Crystal record: K4PtPdC4 (P-3m1)

K4PtPdC4 was modelled from Cs4PtPdC4 (P-3m1; itself made from Cs2PdC2 by substitution) by replacing Cs by K.

Method
Structure relaxed by PBEsol in the program VASP. Also run on that structure: the hybrid HSE06@PBE (GPAW). Relaxed separately: the machine-learned potential PET-OMat-S.

Computing times, on virtual CPUs of a shared server
Method | k-points | One run
PBEsol (VASP) | 5×5×3 | not given
HSE06@PBE (GPAW) | 3×3×1 | 55 s on 2 CPUs
PET-OMat-S | n/a | under 1 s on 1 CPU
One run is the wall time to compute the 10-atom cell from scratch, at fixed geometry with those k-points, plus any analysis of its bands, orbitals and charges, which differs between methods.

The HSE06@PBE k-mesh misses a band edge, which was reached by a step of 0.32 eV along the PBEsol bands. Spin-orbit coupling is left out of the properties listed below, though the crystal holds Pt. The formation energy's elemental references include diamond-cubic C.

Structure
The crystal is trigonal, P-3m1 (No. 164), with a = 5.096 Å, c = 10.420 Å. Its sites are C 2c (0, 0, 0.3118), 2c (0, 0, 0.1896); Pd 1a (0, 0, 0); K 2d (1/3, 2/3, 0.1397), 2d (2/3, 1/3, 0.3627); Pt 1b (0, 0, 1/2).

Properties
Property | Method and value
Band gap (eV) | PBEsol gives 1.10, HSE06@PBE gives 2.09
Formation energy (eV/atom) | PBEsol gives 0.008, PET-OMat-S gives −0.103
Volume per atom (Å³) | PBEsol gives 23.43, PET-OMat-S gives 24.63
Bulk modulus (GPa) | PET-OMat-S gives 37
Harmonic-mean electron mass (m_e) | PBEsol gives 0.308

In PBEsol the gap is nearly direct; the valence edge is mainly Pd d and Pt d; the conduction edge is mainly C p, Pt p and Pd p.

Stability
At 0 K, PET-OMat-S finds no imaginary vibration in a supercell of 40 atoms.